Computed properties of VPd (P4/mmm)

VPd was derived from VPt (P4/mmm) by replacing Pt by Pd.

Method
We optimised the atoms and lattice with plane-wave PBEsol in Quantum ESPRESSO, keeping the symmetry. For comparison we relaxed it with the machine-learned potential PET-OMAD-S and r2SCAN (VASP).

Computing times, on virtual CPUs of a shared Intel Xeon server
Method | k-points | One run
PBEsol (Quantum ESPRESSO) | 15×15×10 | 67 s on 1 CPU
r2SCAN (VASP) | 15×15×10 | not given
PET-OMAD-S | n/a | under 1 s on 1 CPU
One run is the wall time to compute the 2-atom cell from scratch, at fixed geometry with those k-points, plus any analysis of its bands, orbitals and charges, which differs between methods.

The thermal expansion is from quasi-harmonic theory to first order, for the perfect crystal. Against 85 measured crystals, PBEsol's mean coefficient was typically 8% off in insulators and 12% in metals, mostly too low, and one time in ten a quarter off or more. The phonons were computed in supercells, with k-meshes of their own and a smearing of 0.3 eV. The learned potential's expansion is only a rough guide: typically 10% off PBEsol's, and at times a third or more. A metal's electrons add a small part, which the learned potential leaves out. The heat capacity is that of harmonic phonons and any free electrons at the static lattice, with the work of expansion. Against 97 measured crystals, PBEsol's heat capacity was typically 1.5% off, and one time in ten 5% or more.

Structure
Tetragonal, P4/mmm (No. 123), with a = 2.653 Å, c = 3.871 Å
V 1d (1/2, 1/2, 1/2)
Pd 1a (0, 0, 0)

Properties
Property | PBEsol | PET-OMAD-S | r2SCAN
Formation energy (eV/atom) | −0.223 | −0.219 | −0.195
Volume per atom (Å³) | 13.63 | 13.60 | 13.92
Mean linear thermal expansion coefficient at 300 K (10⁻⁶/K) | 9.38 | 9.44 | n/a
Heat capacity at constant pressure at 300 K (J/(K·mol of atoms)) | 24.4 | 23.7 | n/a

It has no band gap in PBEsol, and the states at the Fermi level are mainly V d.

Stability
At 0 K, PBEsol finds no imaginary vibration at the zone centre.